Trigonal Cs4CaMn3F12 from first principles

The starting structure is that of Cs4CaMg3F12 (R-3m), with Mg replaced by Mn.

VASP relaxed the atoms and the lattice in PBE+U, with PBE PAW potentials (F, Ca_pv, Mn_pv, Cs_sv), a 520 eV cutoff, Gaussian smearing of 0.05 eV, U = 3.9 eV on Mn d and 4×4×4 k-points along the computed cell's own vectors. r2SCAN was run once at that geometry, with no U, from the same starting spins. The spins are collinear and spin–orbit coupling is left out, so no moment has an orbital part. An atom's moment is the part within a sphere round it, so the atoms' moments needn't add up to the cell's. In a test, such moments on V to Ni lay typically 0.2 to 0.4 μB from measured ordered moments. In a test, a search of spin orders like the one below ended with antiparallel spins for three in four known antiferromagnets, and with parallel ones for seven in eight ferromagnets.

Computing times, on virtual CPUs of a shared server
Method | k-points | Work | Runs | Total CPU time
PBE+U (VASP) | 4×4×4 | 1 cell of 20 atoms, relaxed | 6 | 4.3 h
r2SCAN (VASP) | 4×4×4 | 1 cell of 20 atoms, fixed geometry | 1 | 1.7 h
A total includes any relaxation, mostly from another method's geometry, and further runs for band edges, spin states, other properties or references, whose cells and meshes can differ.

The PBE+U formation energy is against the pure elements, each relaxed by the same method but with no U on Mn. It includes the fitted corrections of Wang et al. (2021) that the Materials Project uses: −0.462 eV for each F and −1.668 eV for each Mn. In a test on known compounds, such values lay typically 0.05 eV per atom from measured enthalpies, and over 0.18 in one case of ten. It doesn't show whether the crystal is stable against other compounds.

The crystal is trigonal, R-3m (No. 166, hexagonal axes), with a = 6.443 Å, c = 31.653 Å. These and the sites are of the conventional cell, and the computed one has 20 atoms.

Element | Site | Position | Spin moment in PBE+U (μB) | Spin moment in r2SCAN (μB)
F | 18h | 0.1692, 0.3385, 0.0406 | 0.02 | 0.03
F | 18h | 0.0435, 0.5218, 0.1223 | 0.00 | −0.01
Ca | 3a | 0, 0, 0 | 0.02 | 0.02
Mn | 3b | 0, 0, 1/2 | −4.65 | −4.59
Mn | 6c | 0, 0, 0.4075 | 4.67 | 4.61
Cs | 6c | 0, 0, 0.1303 | 0.00 | 0.00
Cs | 6c | 0, 0, 0.2832 | 0.00 | 0.00

Net spin moment of the 20-atom cell: PBE+U gives 5.00 μB, r2SCAN gives 5.00 μB
Formation energy: PBE+U gives −3.194 eV/atom
Volume: PBE+U gives 18.97 Å³ per atom

In PBE+U the state given has antiparallel spins that don't cancel, and a gap at the computed k-points. Its spins started with sizes of 5 μB on Mn. The crystal was first relaxed from a start with parallel spins, and two other patterns of signs were then tried at that geometry. The lower lay 10 meV per atom of Mn below the first state, so it was relaxed in its turn and is the one given. The first had parallel spins, with a net moment of 15.00 μB for this cell. So small a difference leaves the true order open. The relaxation kept the symmetry of the atoms and their starting spins. Any distortions of under 0.02 Å were then averaged out.